Relaxed structures: Sb2STe2

Films of Sb2STe2 with (010) faces were cut to different thicknesses. Each has the bulk's composition, and bare surfaces. Indices refer to the conventional cell of the ordered crystal (C2/m). The in-plane lattice was held at the bulk's, and all atoms relaxed.

The (010) surface of Sb2STe2 (C2/m), 4.1 Å film, relaxed in PBE (VASP):
20
Lattice="7.2263 -0.0075 0 -1.9428 21.3808 0 0 0 15.0718" pbc="T T F"
Te -0.971 10.69 5.607
Sb 2.103 8.768 5.912
Sb 3.18 12.605 5.912
S 4.169 7.338 6.114
S 1.114 14.035 6.114
Te 3.613 -0.004 7.106
Te 0.581 6.948 7.387
Te 4.702 14.425 7.387
Sb 0.697 1.967 7.505
Sb 4.586 19.406 7.505
Sb 5.557 8.715 7.567
Sb -0.274 12.658 7.567
Te 5.674 3.735 7.685
Te -0.39 17.638 7.685
Te 2.642 10.687 7.965
S 2.086 3.345 8.958
S 3.198 18.028 8.958
Sb 4.151 1.915 9.159
Sb 1.132 19.459 9.159
Te 0 0 9.465

The (010) surface of Sb2STe2 (C2/m), 6.2 Å film, relaxed in PBE (VASP):
30
Lattice="7.2263 -0.0075 0 -1.9428 21.3808 0 0 0 17.1436" pbc="T T F"
Te 3.613 -0.004 6.416
Te -0.971 10.69 6.431
Sb 0.919 2.223 6.62
Te 5.975 3.813 6.634
Sb 1.817 8.447 6.587
Sb 3.467 12.927 6.587
Te -0.691 17.56 6.634
Sb 4.365 19.15 6.62
S 3.878 7.337 6.751
S 1.405 14.036 6.751
Te 0 0 8.572
Sb 4.484 1.762 8.572
S 2.215 3.292 8.572
Te 0.322 6.912 8.572
Sb 5.27 8.934 8.572
Te 2.642 10.687 8.572
Sb 0.013 12.44 8.572
Te 4.962 14.461 8.572
S 3.068 18.082 8.572
Sb 0.799 19.611 8.572
S 3.878 7.337 10.393
S 1.405 14.036 10.393
Sb 0.919 2.223 10.524
Te 5.975 3.813 10.51
Te -0.691 17.56 10.51
Sb 4.365 19.15 10.524
Sb 1.817 8.447 10.557
Sb 3.467 12.927 10.557
Te 3.613 -0.004 10.728
Te -0.971 10.69 10.713

The (010) surface of Sb2STe2 (C2/m), 8.3 Å film, relaxed in PBE (VASP):
40
Lattice="7.2263 -0.0075 0 -1.9428 21.3808 0 0 0 19.2155" pbc="T T F"
Te 3.613 -0.004 4.918
Sb 0.89 2.014 5.171
Te 5.836 3.77 5.227
Te -0.553 17.603 5.227
Sb 4.393 19.36 5.171
S 2.196 3.375 6.722
S 3.087 17.998 6.722
Sb 4.377 2.033 6.867
Sb 0.906 19.341 6.867
Te 0 0 7.072
Sb 1.99 8.668 7.628
Te -0.971 10.69 7.586
Sb 3.294 12.706 7.628
S 4.114 7.329 7.757
S 1.169 14.044 7.757
Te 0.552 6.986 9.355
Sb 5.378 8.64 9.422
Sb -0.095 12.733 9.422
Te 4.731 14.387 9.355
Te 3.613 -0.004 9.628
Te 2.642 10.687 9.588
Sb 0.877 2.043 9.793
Sb 4.407 19.331 9.793
Te 5.703 3.697 9.86
Te -0.419 17.677 9.86
S 2.14 3.354 11.459
S 3.143 18.019 11.459
Te 0 0 11.63
Sb 4.265 2.015 11.588
Sb 1.018 19.358 11.588
Te -0.971 10.69 12.144
Sb 1.878 8.65 12.349
Sb 3.406 12.723 12.349
S 4.059 7.308 12.494
S 1.225 14.066 12.494
Te 0.419 6.913 13.988
Sb 5.365 8.669 14.044
Sb -0.081 12.704 14.044
Te 4.865 14.461 13.988
Te 2.642 10.687 14.297
